SrPdAuAg (I-4m2)

This crystal was built from CaPdAuAg (I-4m2) by replacing Ca by Sr.

How was it computed?
We optimised the atoms and lattice with plane-wave r2SCAN, keeping the symmetry. For comparison we relaxed it with PBEsol.

Computing times, on virtual CPUs of a shared AMD EPYC server
Method | k-points | One run
r2SCAN | 12×12×12 | 80 s on 1 CPU
PBEsol | 12×12×12 | 70 s on 1 CPU
r2SCAN+SOC | 12×12×12 | 2.6 min on 2 CPUs
HSE06 | 10×10×10 | 78 s on 8 CPUs
HSE12s | 10×10×10 | 87 s on 8 CPUs
One run is the wall time to compute the 4-atom cell from scratch, at fixed geometry with those k-points, plus any analysis of its bands, orbitals and charges, which differs between methods.

A machine-learned potential finds that this structure, once disturbed, distorts and gains at least 95 meV per atom. The plasma energy is the unscreened one, from the bands' slopes on the Fermi surface, which was sampled on a fine grid of its own, and not on the k-mesh. It is not the plasmon's energy, which is shifted by transitions between bands. Among metals that have been measured, Drude fits to optical data mostly come within 10% of such values for simple and noble metals. They are up to about 40% lower for transition metals and their compounds, and lower still for strongly correlated ones. The mean over directions is a root mean square. Spin-orbit coupling can matter with Au: in tests on metals with 5d elements, it lowered the plasma energy by 5% typically and 17% at most. The product ρλ of resistivity and mean free path follows from the Fermi surface alone, which was sampled on a fine grid of its own, and not on the k-mesh. It assumes one mean free path λ for all electrons, and gives neither ρ nor λ by itself. The smaller it is, the less resistivity a thin film's or wire's surfaces add. As a guide to real films it is rough: among metals that have been measured, fits to resistivity against thickness match it for some, and are larger for most, at times tenfold. The mean over directions is a harmonic one. Spin-orbit coupling can matter with Au: in tests on W and Pt, it raised ρλ by 10 to 25%.

Where are the atoms?
The crystal is tetragonal (I-4m2). Its primitive cell in extended XYZ format, in Å:
4
Lattice="-2.1967 2.1967 4.2781 2.1967 -2.1967 4.2781 2.1967 2.1967 -4.2781" pbc="T T T"
Sr 0 0 0
Pd 2.197 0 2.139
Ag 0 0 4.278
Au 0 2.197 2.139

What is known of its stability?
At 0 K, PBEsol finds no imaginary vibration at the zone centre, though the machine-learned potential PET-MAD-S 1.6 finds it unstable, with imaginary vibration in a supercell of 32 atoms (down to 43i cm⁻¹).

What does the calculation predict?
Method | Formation energy (eV/atom) | Volume per atom (Å³) | Drude plasma energy (mean over directions), in eV | Resistivity times mean free path, ρλ (mean over directions), in 10⁻¹⁶ Ω m²
r2SCAN | −0.356 | 20.64 | 4.96 | 18.0
PBEsol | −0.309 | 19.73 | 5.01 | 17.2

It has no band gap in r2SCAN. It has none in HSE06 or HSE12s either.